Relaxed structures: Be2GeSiP4

In Be2GeSiP4, every Ge atom was replaced by Sn or Pb. Each began in the structure of Be2GeSiP4, and the atoms and the lattice relaxed within its symmetry.

Be2GeSiP4 (I-4), relaxed in PBEsol (our DFT code):
{"group": "I-4", "cell": {"a": 5.127, "c": 10.259}, "sites": [["Be", "2a", 0, 0, 0], ["Be", "2d", 0, 0.5, 0.75], ["Ge", "2b", 0, 0, 0.5], ["P", "8g", 0.2274, 0.2436, 0.8725], ["Si", "2c", 0, 0.5, 0.25]]}

Be2GeSiP4 (I-4), relaxed in SG4 (VASP):
{"group": "I-4", "cell": {"a": 5.109, "c": 10.223}, "sites": [["Be", "2a", 0, 0, 0], ["Be", "2d", 0, 0.5, 0.75], ["Ge", "2b", 0, 0, 0.5], ["P", "8g", 0.2271, 0.2435, 0.8725], ["Si", "2c", 0, 0.5, 0.25]]}

Be2GeSiP4 (I-4), relaxed in r2SCAN+rVV10 (our DFT code):
{"group": "I-4", "cell": {"a": 5.14, "c": 10.275}, "sites": [["Be", "2a", 0, 0, 0], ["Be", "2d", 0, 0.5, 0.75], ["Ge", "2b", 0, 0, 0.5], ["P", "8g", 0.2302, 0.2438, 0.8726], ["Si", "2c", 0, 0.5, 0.25]]}

Be2SnSiP4 (I-4), relaxed in SG4 (VASP):
{"group": "I-4", "cell": {"a": 5.214, "c": 10.449}, "sites": [["Be", "2a", 0, 0, 0], ["Be", "2d", 0, 0.5, 0.75], ["P", "8g", 0.2145, 0.2276, 0.8669], ["Si", "2c", 0, 0.5, 0.25], ["Sn", "2b", 0, 0, 0.5]]}

Be2SnSiP4 (I-4), relaxed in r2SCAN+rVV10 (our DFT code):
{"group": "I-4", "cell": {"a": 5.25, "c": 10.515}, "sites": [["Be", "2a", 0, 0, 0], ["Be", "2d", 0, 0.5, 0.75], ["P", "8g", 0.2181, 0.2283, 0.8673], ["Si", "2c", 0, 0.5, 0.25], ["Sn", "2b", 0, 0, 0.5]]}

Be2PbSiP4 (I-4), relaxed in PBEsol (our DFT code):
{"group": "I-4", "cell": {"a": 5.267, "c": 10.59}, "sites": [["Be", "2a", 0, 0, 0], ["Be", "2d", 0, 0.5, 0.75], ["P", "8g", 0.2082, 0.2204, 0.8642], ["Pb", "2b", 0, 0, 0.5], ["Si", "2c", 0, 0.5, 0.25]]}

Be2PbSiP4 (I-4), relaxed in SG4 (VASP):
{"group": "I-4", "cell": {"a": 5.248, "c": 10.551}, "sites": [["Be", "2a", 0, 0, 0], ["Be", "2d", 0, 0.5, 0.75], ["P", "8g", 0.2075, 0.2199, 0.864], ["Pb", "2b", 0, 0, 0.5], ["Si", "2c", 0, 0.5, 0.25]]}

Be2PbSiP4 (I-4), held on the lattice of Be2GeSiP4, relaxed in r2SCAN (our DFT code):
{"group": "I-4", "cell": {"a": 5.151, "c": 10.296}, "sites": [["Be", "2a", 0, 0, 0], ["Be", "2d", 0, 0.5, 0.75], ["P", "8g", 0.2069, 0.2209, 0.8643], ["Pb", "2b", 0, 0, 0.5], ["Si", "2c", 0, 0.5, 0.25]]}

Be2PbSiP4 (I-4), held on the lattice of Be2GeSiP4, relaxed in PBEsol (our DFT code):
{"group": "I-4", "cell": {"a": 5.127, "c": 10.259}, "sites": [["Be", "2a", 0, 0, 0], ["Be", "2d", 0, 0.5, 0.75], ["P", "8g", 0.2031, 0.2202, 0.8639], ["Pb", "2b", 0, 0, 0.5], ["Si", "2c", 0, 0.5, 0.25]]}

Be2PbSiP4 (I-4), held on the lattice of Be2GeSiP4, relaxed in SG4 (VASP):
{"group": "I-4", "cell": {"a": 5.109, "c": 10.223}, "sites": [["Be", "2a", 0, 0, 0], ["Be", "2d", 0, 0.5, 0.75], ["P", "8g", 0.2023, 0.2197, 0.8637], ["Pb", "2b", 0, 0, 0.5], ["Si", "2c", 0, 0.5, 0.25]]}

Be2PbSiP4 (I-4), held on the lattice of Be2GeSiP4, relaxed in r2SCAN+rVV10 (our DFT code):
{"group": "I-4", "cell": {"a": 5.14, "c": 10.275}, "sites": [["Be", "2a", 0, 0, 0], ["Be", "2d", 0, 0.5, 0.75], ["P", "8g", 0.2064, 0.2209, 0.8643], ["Pb", "2b", 0, 0, 0.5], ["Si", "2c", 0, 0.5, 0.25]]}
